Relaxed structures: VW

One point defect at a time was put into VW: W vacancy; B interstitial. The perfect cell has 32 atoms. Its lattice was held, and the atoms relaxed.

VW (Pm-3m), relaxed in r2SCAN:
{"group": "Pm-3m", "cell": {"a": 3.066}, "sites": [["V", "1a", 0, 0, 0], ["W", "1b", 0.5, 0.5, 0.5]]}

VW (Pm-3m), relaxed in r2SCAN+D3(BJ):
{"group": "Pm-3m", "cell": {"a": 3.051}, "sites": [["V", "1a", 0, 0, 0], ["W", "1b", 0.5, 0.5, 0.5]]}

A neutral W vacancy in VW (Pm-3m), 32-atom cell, relaxed in r2SCAN:
{"group": "Fm-3m", "cell": {"a": 12.266}, "sites": [["V", "32f", 0.1224, 0.1224, 0.1224], ["V", "32f", 0.1259, 0.1259, 0.3741], ["W", "4b", 0, 0, 0.5], ["W", "8c", 0.25, 0.25, 0.25], ["W", "24d", 0, 0.25, 0.25], ["W", "24e", 0, 0, 0.2515]]}

A neutral W vacancy in VW (Pm-3m), 32-atom cell, relaxed in PBEsol:
{"group": "Fm-3m", "cell": {"a": 12.192}, "sites": [["V", "32f", 0.1228, 0.1228, 0.1228], ["V", "32f", 0.1257, 0.1257, 0.3743], ["W", "4b", 0, 0, 0.5], ["W", "8c", 0.25, 0.25, 0.25], ["W", "24d", 0, 0.25, 0.25], ["W", "24e", 0, 0, 0.2511]]}

A neutral W vacancy in VW (Pm-3m), 32-atom cell, relaxed in r2SCAN+D3(BJ):
{"group": "Fm-3m", "cell": {"a": 12.206}, "sites": [["V", "32f", 0.1223, 0.1223, 0.1223], ["V", "32f", 0.1259, 0.1259, 0.3741], ["W", "4b", 0, 0, 0.5], ["W", "8c", 0.25, 0.25, 0.25], ["W", "24d", 0, 0.25, 0.25], ["W", "24e", 0, 0, 0.2512]]}

A neutral B interstitial in VW (Pm-3m), 32-atom cell, relaxed in r2SCAN:
{"group": "I4/mmm", "cell": {"a": 8.673, "c": 12.266}, "sites": [["B", "2a", 0, 0, 0], ["V", "4e", 0, 0, 0.1564], ["V", "4e", 0, 0, 0.3803], ["V", "8g", 0, 0.5, 0.1255], ["V", "16m", 0.2488, 0.2488, 0.1251], ["W", "8i", 0, 0.2477, 0], ["W", "8j", 0, 0.2524, 0.5], ["W", "16n", 0, 0.254, 0.2541]]}

A neutral B interstitial in VW (Pm-3m), 32-atom cell, relaxed in PBEsol:
{"group": "I4/mmm", "cell": {"a": 8.621, "c": 12.192}, "sites": [["B", "2a", 0, 0, 0], ["V", "4e", 0, 0, 0.1564], ["V", "4e", 0, 0, 0.3802], ["V", "8g", 0, 0.5, 0.1256], ["V", "16m", 0.2489, 0.2489, 0.1251], ["W", "8i", 0, 0.2482, 0], ["W", "8j", 0, 0.2524, 0.5], ["W", "16n", 0, 0.2541, 0.254]]}

A neutral B interstitial in VW (Pm-3m), 32-atom cell, relaxed in r2SCAN+D3(BJ):
{"group": "I4/mmm", "cell": {"a": 8.631, "c": 12.206}, "sites": [["B", "2a", 0, 0, 0], ["V", "4e", 0, 0, 0.1564], ["V", "4e", 0, 0, 0.3802], ["V", "8g", 0, 0.5, 0.1256], ["V", "16m", 0.2488, 0.2488, 0.1251], ["W", "8i", 0, 0.248, 0], ["W", "8j", 0, 0.2524, 0.5], ["W", "16n", 0, 0.254, 0.2541]]}
